Pt2AuCu (R-3m)

The starting structure is a calculated one from the Alexandria database (agm003170532).

How was it computed?
r2SCAN: meta-GGA DFT (our DFT code), gave the structure
HSE06: hybrid DFT (our DFT code), at the r2SCAN geometry
PBEsol: plane-wave DFT (our DFT code), relaxed for itself
PET-OMAD-S: machine-learned potential, relaxed for itself

Computing times, on virtual CPUs of a shared Intel Xeon server
Method | k-points | One run
r2SCAN (our DFT code) | 14×14×14 | 1.9 min on 4 CPUs
r2SCAN (VASP) | 14×14×14 | not given
PBEsol (our DFT code) | 14×14×14 | 2.1 min on 1 CPU
r2SCAN+D3(BJ) (our DFT code) | 14×14×14 | 96 s on 1 CPU
HSE06 (our DFT code) | 13×13×13 | 1.7 min on 16 CPUs
HISS (our DFT code) | 13×13×13 | 68 s on 16 CPUs
PET-OMAD-S | n/a | under 1 s on 1 CPU
One run is the wall time to compute the 4-atom cell from scratch, at fixed geometry with those k-points, plus any analysis of its bands, orbitals and charges, which differs between methods.

The Fermi velocity is from interpolated bands, which at times puts it 10 to 20% too low. HSE06 tends to make a metal's bands too wide and its moments too large, so a GGA is often nearer to measurement. The density of states is a broadened average over interpolated bands, and can be 20% or more from the value at the Fermi level itself.

Where are the atoms?
The crystal is trigonal, R-3m (No. 166, hexagonal axes), with a = 2.774 Å, c = 27.006 Å. Its sites are Cu 3a (0, 0, 0); Pt 6c (0, 0, 0.2568); Au 3b (0, 0, 1/2).

What does the calculation predict?
Property | r2SCAN | HSE06 | PBEsol | PET-OMAD-S
Formation energy (eV/atom) | −0.089 | n/a | −0.066 | −0.062
Volume per atom (Å³) | 14.99 | n/a | 14.70 | 14.69
Bulk modulus (GPa) | n/a | n/a | 228 | 210
Density of states at E_F (states/eV per atom) | 0.48 | 0.33 | 0.53 | n/a
Shear modulus (GPa) | n/a | n/a | 65 | 56
Debye temperature from elasticity (K) | n/a | n/a | 258 | 239
Highest phonon at Γ (cm⁻¹) | n/a | n/a | 247 | 240
Mean Fermi velocity (10⁵ m/s) | 7.3 | 9.9 | 6.6 | n/a

It has no band gap in r2SCAN, and the states at the Fermi level are mainly Pt d. It has none in HSE06 or HISS either.

What is known of its stability?
At 0 K, PBEsol finds no imaginary vibration at the zone centre.